Relaxed structures: Cs2SnCl6

Films of Cs2SnCl6 with (110) faces were cut to different thicknesses. Each has the bulk's composition, and bare surfaces. The in-plane lattice was held at the bulk's, and all atoms relaxed.

The (110) surface of Cs2SnCl6 (Fm-3m), 3.7 Å film, relaxed in r2SCAN (VASP):
9
Lattice="7.3945 0 0 0 10.4574 0 0 0 16.4656" pbc="T T F"
Cl 1.953 5.229 6.504
Cl 5.442 5.229 6.504
Cl 3.697 2.761 8.233
Cs 0 2.931 8.233
Sn 3.697 5.229 8.233
Cs 0 7.527 8.233
Cl 3.697 7.696 8.233
Cl 1.953 5.229 9.961
Cl 5.442 5.229 9.961

The (110) surface of Cs2SnCl6 (Fm-3m), 7.3 Å film, relaxed in r2SCAN (VASP):
18
Lattice="7.3945 0 0 0 10.4574 0 0 0 20.1254" pbc="T T F"
Cl 1.919 5.229 6.562
Cl 5.476 5.229 6.562
Sn 3.697 5.229 8.208
Cs 0 2.753 8.319
Cl 3.697 2.773 8.268
Cs 0 7.704 8.319
Cl 3.697 7.685 8.268
Cl 1.992 5.229 10.029
Cl 5.402 5.229 10.029
Cl 1.705 0 10.097
Cl 5.689 0 10.097
Cs 3.697 2.476 11.807
Cs 3.697 7.982 11.807
Sn 0 0 11.918
Cl 0 2.456 11.857
Cl 0 8.002 11.857
Cl 1.778 0 13.563
Cl 5.616 0 13.563

The (110) surface of Cs2SnCl6 (Fm-3m), 11.0 Å film, relaxed in r2SCAN (VASP):
27
Lattice="7.3945 0 0 0 10.4574 0 0 0 23.7851" pbc="T T F"
Cl 1.923 5.229 6.493
Cl 5.472 5.229 6.493
Sn 3.697 5.229 8.145
Cl 3.697 2.771 8.231
Cl 3.697 7.686 8.231
Cs 0 2.769 8.283
Cs 0 7.689 8.283
Cl 1.98 5.229 9.949
Cl 5.414 5.229 9.949
Cl 1.727 0 10.147
Cl 5.667 0 10.147
Sn 0 0 11.893
Cl 0 2.453 11.893
Cs 3.697 2.647 11.893
Cs 3.697 7.811 11.893
Cl 0 8.004 11.893
Cl 1.727 0 13.638
Cl 5.667 0 13.638
Cl 1.98 5.229 13.836
Cl 5.414 5.229 13.836
Cs 0 2.769 15.502
Cs 0 7.689 15.502
Cl 3.697 2.771 15.555
Sn 3.697 5.229 15.64
Cl 3.697 7.686 15.555
Cl 1.923 5.229 17.292
Cl 5.472 5.229 17.292

The (110) surface of Cs2SnCl6 (Fm-3m), 14.6 Å film, relaxed in r2SCAN (VASP):
36
Lattice="7.3945 0 0 0 10.4574 0 0 0 27.4449" pbc="T T F"
Cl 1.924 5.229 6.485
Cl 5.471 5.229 6.485
Sn 3.697 5.229 8.139
Cl 3.697 2.772 8.221
Cl 3.697 7.685 8.221
Cs 0 2.769 8.261
Cs 0 7.688 8.261
Cl 1.981 5.229 9.944
Cl 5.414 5.229 9.944
Cl 1.724 0 10.087
Cl 5.671 0 10.087
Sn 0 0 11.839
Cl 0 2.454 11.854
Cs 3.697 2.633 11.865
Cs 3.697 7.825 11.865
Cl 0 8.003 11.854
Cl 1.74 0 13.566
Cl 5.655 0 13.566
Cl 1.957 5.229 13.879
Cl 5.437 5.229 13.879
Cs 0 2.596 15.58
Cl 3.697 2.774 15.591
Sn 3.697 5.229 15.606
Cl 3.697 7.683 15.591
Cs 0 7.862 15.58
Cl 1.973 5.229 17.358
Cl 5.421 5.229 17.358
Cl 1.717 0 17.501
Cl 5.678 0 17.501
Cl 0 2.456 19.224
Cs 3.697 2.459 19.184
Cl 0 8.001 19.224
Cs 3.697 7.998 19.184
Sn 0 0 19.306
Cl 1.774 0 20.96
Cl 5.621 0 20.96
